Relaxed structures: KAsF6

In KAsF6, every K atom was replaced by Na, Rb or Cs. Each began in the structure of KAsF6, and the atoms and the lattice relaxed within its symmetry.

KAsF6 (R-3), relaxed in PBE+D4 (VASP):
{"group": "R-3", "cell": {"a": 7.42, "c": 7.294}, "sites": [["As", "3a", 0, 0, 0], ["F", "18f", 0.0744, 0.8546, 0.1426], ["K", "3b", 0, 0, 0.5]]}

NaAsF6 (R-3), unstable to distortion according to a learned potential, relaxed in PBE (GPAW) (doubtful):
{"group": "R-3", "cell": {"a": 7.639, "c": 6.623}, "sites": [["As", "3a", 0, 0, 0], ["F", "18f", 0.0918, 0.8761, 0.159], ["Na", "3b", 0, 0, 0.5]]}

NaAsF6 (R-3), unstable to distortion according to a learned potential, relaxed in PBE+D4 (VASP):
{"group": "R-3", "cell": {"a": 7.281, "c": 6.712}, "sites": [["As", "3a", 0, 0, 0], ["F", "18f", 0.0848, 0.8604, 0.1563], ["Na", "3b", 0, 0, 0.5]]}

NaAsF6 (R-3), unstable to distortion according to a learned potential, relaxed in r2SCAN (VASP):
{"group": "R-3", "cell": {"a": 7.092, "c": 6.601}, "sites": [["As", "3a", 0, 0, 0], ["F", "18f", 0.0755, 0.8505, 0.1563], ["Na", "3b", 0, 0, 0.5]]}

NaAsF6 (R-3), unstable to distortion according to a learned potential, relaxed in LDA (SIESTA):
{"group": "R-3", "cell": {"a": 6.912, "c": 6.443}, "sites": [["As", "3a", 0, 0, 0], ["F", "18f", 0.0653, 0.2301, 0.1636], ["Na", "3b", 0, 0, 0.5]]}

RbAsF6 (R-3), relaxed in PBE (GPAW):
{"group": "R-3", "cell": {"a": 7.782, "c": 7.729}, "sites": [["As", "3a", 0, 0, 0], ["F", "18f", 0.0851, 0.8722, 0.1344], ["Rb", "3b", 0, 0, 0.5]]}

CsAsF6 (R-3), relaxed in PBE (GPAW):
{"group": "R-3", "cell": {"a": 8.024, "c": 8.13}, "sites": [["As", "3a", 0, 0, 0], ["Cs", "3b", 0, 0, 0.5], ["F", "18f", 0.0799, 0.8735, 0.1275]]}

RbAsF6 (R-3), held on the lattice of KAsF6, relaxed in PBE (GPAW):
{"group": "R-3", "cell": {"a": 7.623, "c": 7.394}, "sites": [["As", "3a", 0, 0, 0], ["F", "18f", 0.0692, 0.8551, 0.1401], ["Rb", "3b", 0, 0, 0.5]]}
